Relaxed structures: GePbCSn

In GePbCSn, every Pb atom was replaced by Ti or Ta. Each began in the structure of GePbCSn, and the atoms and the lattice relaxed within its symmetry.

GePbCSn (Pmm2), unstable to distortion according to a learned potential, relaxed in PBE (GPAW):
{"group": "Pmm2", "cell": {"a": 3.672, "b": 4.254, "c": 6.195}, "sites": [["C", "1a", 0, 0, 0.007], ["Ge", "1d", 0.5, 0.5, 0.4684], ["Pb", "1b", 0, 0.5, 0.8156], ["Sn", "1c", 0.5, 0, 0.2089]]}

GeTaCSn (Pmm2), unstable to distortion according to a learned potential, relaxed in PBE (GPAW):
{"group": "Pmm2", "cell": {"a": 3.313, "b": 3.744, "c": 6.436}, "sites": [["C", "1a", 0, 0, 0.972], ["Ge", "1d", 0.5, 0.5, 0.5038], ["Sn", "1c", 0.5, 0, 0.1926], ["Ta", "1b", 0, 0.5, 0.8316]]}

GeTiCSn (Pmm2), held on the lattice of GePbCSn, spin-polarized, relaxed in PBE (GPAW):
{"group": "Pmm2", "cell": {"a": 3.671, "b": 4.254, "c": 6.196}, "sites": [["C", "1a", 0, 0, 0.9595], ["Ge", "1d", 0.5, 0.5, 0.5026], ["Sn", "1c", 0.5, 0, 0.1785], ["Ti", "1b", 0, 0.5, 0.8595]]}
